Relaxed structures: Sc3Al2InN6

In Sc3Al2InN6, every In atom was replaced by Ga or Y. Each began in the structure of Sc3Al2InN6, and the atoms and the lattice relaxed within its symmetry.

Sc3Al2InN6 (Pmm2), relaxed in r2SCAN (VASP):
{"group": "Pmm2", "cell": {"a": 3.089, "b": 4.468, "c": 9.282}, "sites": [["Al", "1a", 0, 0, 0.0051], ["Al", "1d", 0.5, 0.5, 0.496], ["In", "1d", 0.5, 0.5, 0.832], ["N", "1b", 0, 0.5, 0.0051], ["N", "1b", 0, 0.5, 0.3438], ["N", "1b", 0, 0.5, 0.6438], ["N", "1c", 0.5, 0, 0.1572], ["N", "1c", 0.5, 0, 0.5011], ["N", "1c", 0.5, 0, 0.8501], ["Sc", "1a", 0, 0, 0.3346], ["Sc", "1a", 0, 0, 0.6656], ["Sc", "1d", 0.5, 0.5, 0.1657]]}

Sc3Al2GaN6 (Pmm2), relaxed in PBEsol (VASP):
{"group": "Pmm2", "cell": {"a": 3.031, "b": 4.38, "c": 9.058}, "sites": [["Al", "1a", 0, 0, 0.9991], ["Al", "1d", 0.5, 0.5, 0.5007], ["Ga", "1d", 0.5, 0.5, 0.8334], ["N", "1b", 0, 0.5, 0.3418], ["N", "1b", 0, 0.5, 0.6585], ["N", "1b", 0, 0.5, 0.9889], ["N", "1c", 0.5, 0, 0.1554], ["N", "1c", 0.5, 0, 0.5031], ["N", "1c", 0.5, 0, 0.8488], ["Sc", "1a", 0, 0, 0.3354], ["Sc", "1a", 0, 0, 0.6741], ["Sc", "1d", 0.5, 0.5, 0.1608]]}

Sc3YAl2N6 (Pmm2), relaxed in r2SCAN (VASP):
{"group": "Pmm2", "cell": {"a": 3.11, "b": 4.556, "c": 9.364}, "sites": [["Al", "1a", 0, 0, 0.0061], ["Al", "1d", 0.5, 0.5, 0.4962], ["N", "1b", 0, 0.5, 0.013], ["N", "1b", 0, 0.5, 0.3452], ["N", "1b", 0, 0.5, 0.6427], ["N", "1c", 0.5, 0, 0.1572], ["N", "1c", 0.5, 0, 0.4975], ["N", "1c", 0.5, 0, 0.8457], ["Sc", "1a", 0, 0, 0.3323], ["Sc", "1a", 0, 0, 0.658], ["Sc", "1d", 0.5, 0.5, 0.1719], ["Y", "1d", 0.5, 0.5, 0.834]]}

Sc3Al2GaN6 (Pmm2), held on the lattice of Sc3Al2InN6, relaxed in r2SCAN (VASP):
{"group": "Pmm2", "cell": {"a": 3.089, "b": 4.468, "c": 9.282}, "sites": [["Al", "1a", 0, 0, 0.9979], ["Al", "1d", 0.5, 0.5, 0.5013], ["Ga", "1d", 0.5, 0.5, 0.8355], ["N", "1b", 0, 0.5, 0.343], ["N", "1b", 0, 0.5, 0.6582], ["N", "1b", 0, 0.5, 0.9886], ["N", "1c", 0.5, 0, 0.1538], ["N", "1c", 0.5, 0, 0.5027], ["N", "1c", 0.5, 0, 0.849], ["Sc", "1a", 0, 0, 0.3362], ["Sc", "1a", 0, 0, 0.6732], ["Sc", "1d", 0.5, 0.5, 0.1605]]}

Sc3Al2GaN6 (Pmm2), held on the lattice of Sc3Al2InN6, relaxed in PBEsol (VASP):
{"group": "Pmm2", "cell": {"a": 3.081, "b": 4.447, "c": 9.239}, "sites": [["Al", "1a", 0, 0, 0.9987], ["Al", "1d", 0.5, 0.5, 0.5009], ["Ga", "1d", 0.5, 0.5, 0.8351], ["N", "1b", 0, 0.5, 0.3412], ["N", "1b", 0, 0.5, 0.6579], ["N", "1b", 0, 0.5, 0.9891], ["N", "1c", 0.5, 0, 0.1554], ["N", "1c", 0.5, 0, 0.5028], ["N", "1c", 0.5, 0, 0.8485], ["Sc", "1a", 0, 0, 0.3359], ["Sc", "1a", 0, 0, 0.6733], ["Sc", "1d", 0.5, 0.5, 0.161]]}
